Relaxed structures: RbKCl2

In RbKCl2, every Rb atom was replaced by Na or Tl. Each began in the structure of RbKCl2, and the atoms and the lattice relaxed within its symmetry.

RbKCl2 (R-3m), relaxed in HSE06 (VASP):
{"group": "R-3m", "cell": {"a": 4.595, "c": 22.56}, "sites": [["Cl", "6c", 0, 0, 0.246], ["K", "3b", 0, 0, 0.5], ["Rb", "3a", 0, 0, 0]]}

RbKCl2 (R-3m), relaxed in r2SCAN (VASP):
{"group": "R-3m", "cell": {"a": 4.554, "c": 22.402}, "sites": [["Cl", "6c", 0, 0, 0.2456], ["K", "3b", 0, 0, 0.5], ["Rb", "3a", 0, 0, 0]]}

RbKCl2 (R-3m), relaxed in vdW-DF3-opt2 (Quantum ESPRESSO):
{"group": "R-3m", "cell": {"a": 4.504, "c": 22.148}, "sites": [["Cl", "6c", 0, 0, 0.2456], ["K", "3b", 0, 0, 0.5], ["Rb", "3a", 0, 0, 0]]}

RbKCl2 (R-3m), relaxed in WC (SIESTA):
{"group": "R-3m", "cell": {"a": 4.517, "c": 22.12}, "sites": [["Cl", "6c", 0, 0, 0.2461], ["K", "3b", 0, 0, 0.5], ["Rb", "3a", 0, 0, 0]]}

NaKCl2 (R-3m), relaxed in HSE06 (VASP):
{"group": "R-3m", "cell": {"a": 4.222, "c": 20.96}, "sites": [["Cl", "6c", 0, 0, 0.259], ["K", "3b", 0, 0, 0.5], ["Na", "3a", 0, 0, 0]]}

NaKCl2 (R-3m), relaxed in PBEsol (VASP):
{"group": "R-3m", "cell": {"a": 4.17, "c": 20.677}, "sites": [["Cl", "6c", 0, 0, 0.2589], ["K", "3b", 0, 0, 0.5], ["Na", "3a", 0, 0, 0]]}

NaKCl2 (R-3m), relaxed in r2SCAN (VASP):
{"group": "R-3m", "cell": {"a": 4.172, "c": 20.813}, "sites": [["Cl", "6c", 0, 0, 0.2596], ["K", "3b", 0, 0, 0.5], ["Na", "3a", 0, 0, 0]]}

NaKCl2 (R-3m), relaxed in vdW-DF3-opt2 (Quantum ESPRESSO):
{"group": "R-3m", "cell": {"a": 4.16, "c": 20.676}, "sites": [["Cl", "6c", 0, 0, 0.2588], ["K", "3b", 0, 0, 0.5], ["Na", "3a", 0, 0, 0]]}

NaKCl2 (R-3m), relaxed in WC (SIESTA):
{"group": "R-3m", "cell": {"a": 4.189, "c": 20.641}, "sites": [["Cl", "6c", 0, 0, 0.2587], ["K", "3b", 0, 0, 0.5], ["Na", "3a", 0, 0, 0]]}

TlKCl2 (R-3m), relaxed in vdW-DF3-opt2 (Quantum ESPRESSO):
{"group": "R-3m", "cell": {"a": 4.443, "c": 21.954}, "sites": [["Cl", "6c", 0, 0, 0.2461], ["K", "3b", 0, 0, 0.5], ["Tl", "3a", 0, 0, 0]]}

TlKCl2 (R-3m), relaxed in WC (SIESTA):
{"group": "R-3m", "cell": {"a": 4.431, "c": 21.76}, "sites": [["Cl", "6c", 0, 0, 0.2477], ["K", "3b", 0, 0, 0.5], ["Tl", "3a", 0, 0, 0]]}
